Crystal record: Li4BrCl3 (Amm2)

Li4BrCl3 was built from AgCl (P42/mnm) by replacing 25% of the Cl by Br in an ordered pattern, then replacing Ag by Li.

Method
Structure relaxed by PBEsol in our DFT code. Also run on that structure: the hybrid HSE06 (Quantum ESPRESSO), r2SCAN (Quantum ESPRESSO) and the hybrid M05-2X (VASP).

Computing times, on virtual CPUs of a shared AMD EPYC server
Method | k-points | One run
PBEsol (our DFT code) | 5×5×7 | not given
r2SCAN (Quantum ESPRESSO) | 5×5×7 | 2.2 min on 4 CPUs
M05-2X (VASP) | 3×3×4 | not given
HSE06 (Quantum ESPRESSO) | 3×3×4 | 2.7 min on 16 CPUs
HSE06+BSE (VASP) | 5×5×8 | not given
One run is the wall time to compute the 8-atom cell from scratch, at fixed geometry with those k-points, plus any analysis of its bands, orbitals and charges, which differs between methods. The time of a method with +BSE in its name includes its semilocal bands and screening, but not the run whose gap it borrows.

The formation energy's elemental references include the Br2 molecule. M05-2X is a global hybrid meta-GGA of the Minnesota family, with many parameters that were fitted to molecules. M05-2X typically makes a semiconductor's gap 2.1 eV too wide.

Structure
The crystal is orthorhombic, Amm2 (No. 38), with a = 3.992 Å, b = 9.279 Å, c = 9.533 Å. Its sites are Br 2a (0, 0, 0.192); Cl 2a (0, 0, 0.807), 4e (1/2, 0.309, 0.004); Li 4d (0, 0.324, 0.489), 2b (1/2, 0, 0.342), 2b (1/2, 0, 0.673).

Stability
At 0 K, PBEsol finds almost no stiffness against one strain.

Properties
Property | Method and value
Band gap (eV) | PBEsol gives 5.25, HSE06 gives 6.51, r2SCAN gives 5.94, M05-2X gives 8.98
Formation energy (eV/atom) | PBEsol gives −1.806
Volume per atom (Å³) | PBEsol gives 22.07
Mean static permittivity | PBEsol gives 4.6
Harmonic-mean electron mass (m_e) | PBEsol gives 0.490, r2SCAN gives 0.492
Long-wavelength refractive index | PBEsol gives 1.59
Highest TO phonon at Γ (cm⁻¹) | PBEsol gives 399

In PBEsol the gap is direct; the valence edge is mainly Br p; the conduction edge is mainly Li s and Cl s. VdW-DF-cx in the program VASP has no result, as its cell changes shape by over a third as it relaxes. r2SCAN in our DFT code has no result, as its cell changes shape by over a third as it relaxes. Excitons were added by the Bethe-Salpeter equation (HSE06+BSE, in VASP), on PBEsol bands moved rigidly to the gap of HSE06. In tests, such excitons' binding energies lay up to 35% above those of published calculations. The ions are held still. In a polar crystal their screening weakens the real binding, at times severalfold if it is well under 1 eV. The equation's k-mesh and limited bands can put its refractive index 5% off, or 10% near the absorption edge. HSE06's gap is often 1 to 3 eV too narrow in a wide-gap crystal, and about 1 eV in a thin film, which puts the excitons too low by as much, and an index up to 15% too high. In HSE06+BSE, the lowest direct exciton's binding energy is 0.97 eV, the lowest bright exciton's energy is 5.54 eV and the mean refractive index at 589 nm is 1.74. The binding energy counts from the smallest direct gap, and that exciton is bright.